Relaxed structures: Ag2Zn2TeO6

Hydrostatic pressure was applied to Ag2Zn2TeO6. The atoms and the lattice relaxed at each pressure.

Ag2Zn2TeO6 (C2/m), relaxed in PBEsol (our DFT code):
{"group": "C2/m", "cell": {"a": 5.341, "b": 9.189, "c": 6.307, "beta": 98.57}, "sites": [["Ag", "4g", 0, 0.1623, 0], ["O", "4i", 0.166, 0.5, 0.3389], ["O", "8j", 0.1196, 0.1587, 0.3289], ["Te", "2c", 0, 0, 0.5], ["Zn", "4h", 0, 0.3379, 0.5]]}

Ag2Zn2TeO6 (C2/m), relaxed in OFR2 (VASP):
{"group": "C2/m", "cell": {"a": 5.34, "b": 9.187, "c": 6.269, "beta": 97.06}, "sites": [["Ag", "4g", 0, 0.1632, 0], ["O", "4i", 0.1709, 0.5, 0.3363], ["O", "8j", 0.126, 0.1586, 0.3286], ["Te", "2c", 0, 0, 0.5], ["Zn", "4h", 0, 0.3379, 0.5]]}

Ag2Zn2TeO6 (C2/m), at 4 GPa, relaxed in PBEsol (our DFT code):
{"group": "C2/m", "cell": {"a": 5.263, "b": 9.067, "c": 6.019, "beta": 90.66}, "sites": [["Ag", "4g", 0, 0.166, 0], ["O", "4i", 0.1911, 0.5, 0.3277], ["O", "8j", 0.1504, 0.1585, 0.3226], ["Te", "2c", 0, 0, 0.5], ["Zn", "4h", 0, 0.3377, 0.5]]}

Ag2Zn2TeO6 (C2/m), at 4 GPa, relaxed in r2SCAN (our DFT code):
{"group": "C2/m", "cell": {"a": 5.261, "b": 9.07, "c": 5.97, "beta": 94.05}, "sites": [["Ag", "4g", 0, 0.1684, 0], ["O", "4i", 0.208, 0.5, 0.6738], ["O", "8j", 0.1653, 0.1568, 0.6791], ["Te", "2c", 0, 0, 0.5], ["Zn", "4h", 0, 0.3369, 0.5]]}

Ag2Zn2TeO6 (C2/m), at 4 GPa, relaxed in OFR2 (VASP):
{"group": "C2/m", "cell": {"a": 5.266, "b": 9.072, "c": 5.976, "beta": 91.74}, "sites": [["Ag", "4g", 0, 0.1673, 0], ["O", "4i", 0.1988, 0.5, 0.675], ["O", "8j", 0.1588, 0.1583, 0.6796], ["Te", "2c", 0, 0, 0.5], ["Zn", "4h", 0, 0.3374, 0.5]]}

Ag2Zn2TeO6 (C2/m), at 8 GPa, relaxed in PBEsol (our DFT code):
{"group": "C2/m", "cell": {"a": 5.205, "b": 8.992, "c": 5.805, "beta": 97.59}, "sites": [["Ag", "4g", 0, 0.1698, 0], ["O", "4i", 0.2169, 0.5, 0.6827], ["O", "8j", 0.1808, 0.1581, 0.6872], ["Te", "2c", 0, 0, 0.5], ["Zn", "4h", 0, 0.3365, 0.5]]}

Ag2Zn2TeO6 (C2/m), at 16 GPa, relaxed in PBEsol (our DFT code):
{"group": "C2/m", "cell": {"a": 5.121, "b": 9.006, "c": 5.809, "beta": 112.32}, "sites": [["Ag", "4g", 0, 0.1835, 0], ["O", "4i", 0.2251, 0, 0.2959], ["O", "8j", 0.245, 0.1548, 0.696], ["Te", "2c", 0, 0, 0.5], ["Zn", "4h", 0, 0.3339, 0.5]]}

Ag2Zn2TeO6 (C2/m), at 16 GPa, relaxed in r2SCAN (our DFT code):
{"group": "C2/m", "cell": {"a": 5.132, "b": 8.968, "c": 5.851, "beta": 111.44}, "sites": [["Ag", "4g", 0, 0.1825, 0], ["O", "4i", 0.2288, 0, 0.3025], ["O", "8j", 0.238, 0.1544, 0.6926], ["Te", "2c", 0, 0, 0.5], ["Zn", "4h", 0, 0.3343, 0.5]]}

Ag2Zn2TeO6 (C2/m), at 16 GPa, relaxed in OFR2 (VASP):
{"group": "C2/m", "cell": {"a": 5.122, "b": 9.018, "c": 5.823, "beta": 112.29}, "sites": [["Ag", "4g", 0, 0.1823, 0], ["O", "4i", 0.2262, 0, 0.297], ["O", "8j", 0.2445, 0.1547, 0.6966], ["Te", "2c", 0, 0, 0.5], ["Zn", "4h", 0, 0.3337, 0.5]]}
